Relaxed structures: Pb2Sn2Se2TeS

In Pb2Sn2Se2TeS, every Sn atom was replaced by Ge or Cd. Each began in the structure of Pb2Sn2Se2TeS, and the atoms and the lattice relaxed within its symmetry.

Pb2Sn2Se2TeS (P4/mmm), unstable to distortion according to a learned potential, relaxed in PBEsol (GPAW):
{"group": "P4/mmm", "cell": {"a": 4.303, "c": 12.074}, "sites": [["Pb", "1a", 0, 0, 0], ["Pb", "1b", 0, 0, 0.5], ["S", "1c", 0.5, 0.5, 0], ["Se", "2g", 0, 0, 0.2473], ["Sn", "2h", 0.5, 0.5, 0.2374], ["Te", "1d", 0.5, 0.5, 0.5]]}

Pb2Ge2Se2TeS (P4/mmm), held on the lattice of Pb2Sn2Se2TeS, relaxed in PBEsol (GPAW):
{"group": "P4/mmm", "cell": {"a": 4.293, "c": 12.103}, "sites": [["Ge", "2h", 0.5, 0.5, 0.2349], ["Pb", "1a", 0, 0, 0], ["Pb", "1b", 0, 0, 0.5], ["S", "1c", 0.5, 0.5, 0], ["Se", "2g", 0, 0, 0.247], ["Te", "1d", 0.5, 0.5, 0.5]]}
